Crystal record: Nb7Sn (I4/mmm)

Nb7Sn was modelled from V7Si (I4/mmm) by replacing V by Nb, then replacing Si by Sn.

VASP relaxed the cell in r2SCAN, with PBE PAW potentials (Nb_sv, Sn_d), a 500 eV cutoff, Gaussian smearing of 0.1 eV. A copy was also relaxed with PBEsol (GPAW), the machine-learned potential MACE-MPA-0 and AM05 (VASP).

Computing times, on virtual CPUs of a shared AMD EPYC server
Method | k-points | One run
r2SCAN (VASP) | 8×8×8 | not given
PBEsol (GPAW) | 8×8×8 | 2.1 min on 8 CPUs
AM05 (VASP) | 8×8×8 | not given
MACE-MPA-0 | n/a | under 1 s on 1 CPU
One run is the wall time to compute the 8-atom cell from scratch, at fixed geometry with those k-points, plus any analysis of its bands, orbitals and charges, which differs between methods.

Optical values are for the mean permittivity over polarisations, from direct transitions, broadened by 0.1 eV or more, and lack excitons, local fields and phonons. They have a k-mesh of their own (12×12×12), which can leave them a few per cent off. Free electrons have Gaussian fillings of 0.2 eV here, and an assumed damping of 0.1 eV. In tests on known metals, the reflectance of orange or red light was typically 5 points off, but up to 30 in coloured ones such as copper and gold. In tests on known crystals, the index and extinction at 193 nm were typically 0.1 off, and at times 0.6. The density of states is a broadened average over interpolated bands, and can be 20% or more from the value at the Fermi level itself.

{"space_group": "I4/mmm (No. 139)", "abc_angstrom": [4.691, 4.691, 13.429], "angles": [90, 90, 90], "sites": [["Sn", "2b", 0, 0, 0.5], ["Nb", "2a", 0, 0, 0], ["Nb", "4e", 0, 0, 0.2476], ["Nb", "8g", 0, 0.5, 0.1322]]}

At 0 K, MACE-MPA-0 finds no imaginary vibration in a supercell of 64 atoms.

Property | r2SCAN | PBEsol | MACE-MPA-0 | AM05
Formation energy (eV/atom) | −0.059 | −0.055 | −0.050 | −0.054
Volume per atom (Å³) | 18.47 | 17.91 | 18.53 | 17.88
Reflectance at 589 nm (%) | 59.3 | 58.4 | n/a | n/a
Refractive index at 589 nm | 2.68 | 2.79 | n/a | n/a
Extinction coefficient at 193 nm | 2.70 | 2.57 | n/a | n/a
Bulk modulus (GPa) | n/a | n/a | 178 | n/a
Density of states at E_F (states/eV per atom) | 1.14 | 1.17 | n/a | 1.16

It has no band gap in r2SCAN, and the states at the Fermi level are mainly Nb d.